Relaxed structures: Nb5Ru

In Nb5Ru, every Ru atom was replaced by Fe or Ni. Each began in the structure of Nb5Ru, and the atoms and the lattice relaxed within its symmetry.

Nb5Ru (P4/mmm), relaxed in AM05 (VASP):
{"group": "P4/mmm", "cell": {"a": 3.224, "c": 9.751}, "sites": [["Nb", "1a", 0, 0, 0], ["Nb", "2g", 0, 0, 0.3408], ["Nb", "2h", 0.5, 0.5, 0.1694], ["Ru", "1d", 0.5, 0.5, 0.5]]}

Nb5Ru (P4/mmm), relaxed in HSEsol (our DFT code):
{"group": "P4/mmm", "cell": {"a": 3.195, "c": 9.79}, "sites": [["Nb", "1a", 0, 0, 0], ["Nb", "2g", 0, 0, 0.3409], ["Nb", "2h", 0.5, 0.5, 0.1687], ["Ru", "1d", 0.5, 0.5, 0.5]]}

Nb5Fe (P4/mmm), spin-polarized, relaxed in HSE06 (our DFT code):
{"group": "P4/mmm", "cell": {"a": 3.246, "c": 9.719}, "sites": [["Fe", "1d", 0.5, 0.5, 0.5], ["Nb", "1a", 0, 0, 0], ["Nb", "2g", 0, 0, 0.3423], ["Nb", "2h", 0.5, 0.5, 0.17]]}

Nb5Fe (P4/mmm), spin-polarized, relaxed in HSEsol (our DFT code):
{"group": "P4/mmm", "cell": {"a": 3.221, "c": 9.614}, "sites": [["Fe", "1d", 0.5, 0.5, 0.5], ["Nb", "1a", 0, 0, 0], ["Nb", "2g", 0, 0, 0.3433], ["Nb", "2h", 0.5, 0.5, 0.1705]]}

Nb5Ni (P4/mmm), relaxed in AM05 (VASP):
{"group": "P4/mmm", "cell": {"a": 3.265, "c": 9.292}, "sites": [["Nb", "1a", 0, 0, 0], ["Nb", "2g", 0, 0, 0.3476], ["Nb", "2h", 0.5, 0.5, 0.1761], ["Ni", "1d", 0.5, 0.5, 0.5]]}

Nb5Ni (P4/mmm), relaxed in HSEsol (our DFT code):
{"group": "P4/mmm", "cell": {"a": 3.252, "c": 9.206}, "sites": [["Nb", "1a", 0, 0, 0], ["Nb", "2g", 0, 0, 0.3461], ["Nb", "2h", 0.5, 0.5, 0.1768], ["Ni", "1d", 0.5, 0.5, 0.5]]}
